Trigonal InGa2Al3SbP5 from first principles

InGa2Al3SbP5 was modelled from InGa2Al3As6 (R3; itself made from AlAs by substitution) by replacing As by Sb, then replacing 83.3% of the Sb by P in an ordered pattern.

r2SCAN: meta-GGA DFT (VASP), gave the structure
HSE06: hybrid DFT (VASP), at the r2SCAN geometry
PBEsol: plane-wave DFT (VASP), relaxed for itself

Computing times, on virtual CPUs of a shared Intel Xeon server
Method | k-points | One run
r2SCAN (VASP) | 4×4×4 | 4.6 min on 1 CPU
PBEsol (VASP) | 4×4×4 | 2.4 min on 1 CPU
mBJ (VASP) | 4×4×4 | 5.1 min on 1 CPU
HSE12s (VASP) | 2×2×2 | 92 s on 8 CPUs
HSE06 (VASP) | 2×2×2 | 63 s on 8 CPUs
One run is the wall time to compute the 12-atom cell from scratch, at fixed geometry with those k-points, plus any analysis of its bands, orbitals and charges, which differs between methods.

Spin-orbit coupling is left out of the properties listed below, though the crystal holds Sb. The formation energy's elemental references include orthorhombic P.

Trigonal, R3 (No. 146, hexagonal axes), with a = 6.896 Å, c = 19.696 Å
Al 9b (0.0045, 0.3579, 0.0027)
Ga 3a (0, 0, 0.8251), 3a (0, 0, 0.1652)
P 9b (0.3318, 0.0108, 0.1231), 3a (0, 0, 0.6333), 3a (0, 0, 0.2902)
Sb 3a (0, 0, 0.9566)
In 3a (0, 0, 0.5041)

Al has 3 P at 2.36 to 2.38 and 1 Sb at 2.62 Å; In has 4 P at 2.55 to 2.56 Å.

At 0 K, the machine-learned potential PET-OMAD-S+D3(BJ) finds no imaginary vibration at the zone centre. Its r2SCAN energy of mixing from InGa2Al3Sb6 and InGa2Al3P6 in the R3 structure is +36 meV/atom.

Band gap (eV): r2SCAN gives 1.55, HSE06 gives 1.97, PBEsol gives 1.09
Formation energy (eV/atom): r2SCAN gives −0.496, PBEsol gives −0.353
Volume per atom (Å³): r2SCAN gives 22.53, PBEsol gives 22.37
Harmonic-mean electron mass (m_e): r2SCAN gives 0.152, PBEsol gives 0.128
Harmonic-mean hole mass (m_e): r2SCAN gives 0.42, PBEsol gives 0.37

In r2SCAN the gap is direct; the valence edge is mainly P p; the conduction edge is mainly P s and Ga s.